Relaxed structures: TlCl

In TlCl, one Tl atom in 16 was replaced by Mg or Pb. All runs used one cell of 32 atoms, in which the atoms and the lattice relaxed.

Mg substituting for Tl in TlCl (Fm-3m), 1 in 16, spin-polarized, relaxed in r2SCAN (VASP):
{"group": "Im-3m", "cell": {"a": 12.755}, "sites": [["Cl", "8c", 0.25, 0.25, 0.25], ["Cl", "12d", 0, 0.25, 0.5], ["Cl", "12e", 0, 0, 0.2003], ["Mg", "2a", 0, 0, 0], ["Tl", "6b", 0, 0, 0.5], ["Tl", "24h", 0, 0.2477, 0.2477]]}

Mg substituting for Tl in TlCl (Fm-3m), 1 in 16, spin-polarized, relaxed in PBEsol (VASP):
{"group": "Im-3m", "cell": {"a": 12.56}, "sites": [["Cl", "8c", 0.25, 0.25, 0.25], ["Cl", "12d", 0, 0.25, 0.5], ["Cl", "12e", 0, 0, 0.2028], ["Mg", "2a", 0, 0, 0], ["Tl", "6b", 0, 0, 0.5], ["Tl", "24h", 0, 0.2481, 0.2481]]}

Mg substituting for Tl in TlCl (Fm-3m), 1 in 16, spin-polarized, relaxed in LDA (SIESTA):
{"group": "Im-3m", "cell": {"a": 12.354}, "sites": [["Cl", "8c", 0.25, 0.25, 0.25], ["Cl", "12d", 0, 0.25, 0.5], ["Cl", "12e", 0, 0, 0.2055], ["Mg", "2a", 0, 0, 0], ["Tl", "6b", 0, 0, 0.5], ["Tl", "24h", 0, 0.2485, 0.2485]]}

Pb substituting for Tl in TlCl (Fm-3m), 1 in 16, relaxed in r2SCAN (VASP):
32
Lattice="-0.0621 -6.4003 9.0131 9.0633 -6.3293 -0.0119 9.1876 6.505 0.0119" pbc="T T T"
Cl 9.053 -3.366 0.001
Cl 4.568 -3.12 0.013
Cl 13.708 -3.029 0.002
Tl 4.571 0.075 0.018
Tl 13.648 0.161 0.019
Pb 18.22 0.168 0.01
Cl 9.119 3.533 0.017
Cl 11.142 -6.32 2.09
Cl 16.121 0.161 2.1
Tl 11.386 -3.084 2.245
Tl 6.801 -3.112 2.296
Tl 15.925 -3.059 2.296
Cl 6.83 0.073 2.264
Cl 11.36 0.099 2.26
Tl 11.442 3.295 2.269
Cl 9.067 -9.484 4.513
Tl 9.048 -6.291 4.544
Tl 13.599 -6.296 4.503
Cl 4.49 -3.18 4.512
Cl 9.141 -3.066 4.516
Cl 13.616 -3.093 4.516
Tl 9.113 0.126 4.502
Tl 13.651 0.124 4.517
Tl 6.797 -3.15 6.74
Tl 15.913 -3.028 6.74
Tl 11.326 -9.478 6.773
Cl 6.737 -6.358 6.758
Cl 11.331 -6.292 6.765
Tl 11.391 -3.096 6.78
Cl 2.028 -6.38 6.942
Cl 16.045 -6.263 6.944
Tl 9.031 -6.323 9.01

Pb substituting for Tl in TlCl (Fm-3m), 1 in 16, relaxed in PBEsol (VASP):
32
Lattice="-0.0585 -6.2943 8.8754 8.9177 -6.2345 -0.0162 9.0335 6.3983 0.0151" pbc="T T T"
Cl 8.916 -3.299 -0.004
Cl 4.493 -3.079 0
Cl 13.471 -2.997 0
Tl 4.498 0.069 0.01
Tl 8.943 0.074 0.006
Tl 13.422 0.147 0.023
Pb 17.929 0.158 0.004
Cl 8.967 3.451 0.026
Cl 6.821 -6.242 2.06
Cl 10.982 -6.221 2.062
Tl 11.197 -3.039 2.214
Cl 6.708 0.072 2.233
Cl 11.17 0.097 2.235
Tl 11.259 3.241 2.237
Tl 6.688 -3.063 2.255
Tl 15.658 -3.015 2.259
Cl 8.924 -9.345 4.431
Tl 13.375 -6.195 4.439
Cl 4.43 -3.124 4.445
Cl 8.979 -3.031 4.444
Tl 8.953 0.118 4.435
Tl 13.432 0.121 4.448
Tl 8.906 -6.198 4.472
Cl 13.39 -3.044 4.456
Tl 6.687 -3.097 6.642
Tl 15.657 -2.979 6.635
Tl 11.147 -9.335 6.66
Cl 6.639 -6.247 6.653
Cl 11.143 -6.2 6.668
Tl 11.196 -3.056 6.679
Cl 15.765 -6.163 6.824
Cl 11.052 0.118 6.824

Pb substituting for Tl in TlCl (Fm-3m), 1 in 16, relaxed in LDA (SIESTA):
32
Lattice="-0.0866 -6.1836 8.6982 8.7648 -6.0893 -0.02 8.9341 6.3286 0.0159" pbc="T T T"
Cl 4.429 -2.996 -0.005
Cl 13.259 -2.876 0.02
Tl 8.82 0.101 0.011
Tl 13.227 0.213 0.031
Pb 17.664 0.221 -0.004
Cl 8.839 3.372 0.023
Cl 2.074 0.022 2.043
Cl 6.656 -6.105 2.058
Tl 6.596 -2.975 2.203
Tl 11.018 -2.94 2.171
Tl 15.423 -2.891 2.226
Cl 6.599 0.109 2.182
Cl 11.021 0.142 2.207
Tl 11.119 3.236 2.178
Cl 8.772 -9.138 4.338
Tl 13.149 -6.022 4.341
Cl 4.362 -3.032 4.333
Tl 8.813 0.167 4.346
Tl 8.767 -6.045 4.374
Cl 8.833 -2.927 4.376
Cl 13.181 -2.913 4.367
Tl 13.243 0.185 4.367
Cl 6.544 -6.118 6.515
Cl 10.959 -6.057 6.542
Tl 2.201 -3.048 6.543
Tl 6.571 -3.019 6.506
Tl 15.432 -2.864 6.492
Tl 11.025 -2.962 6.559
Cl 15.466 -6 6.65
Cl 10.906 0.153 6.658
Cl 8.704 -9.355 8.674
Tl 4.348 -6.084 8.689
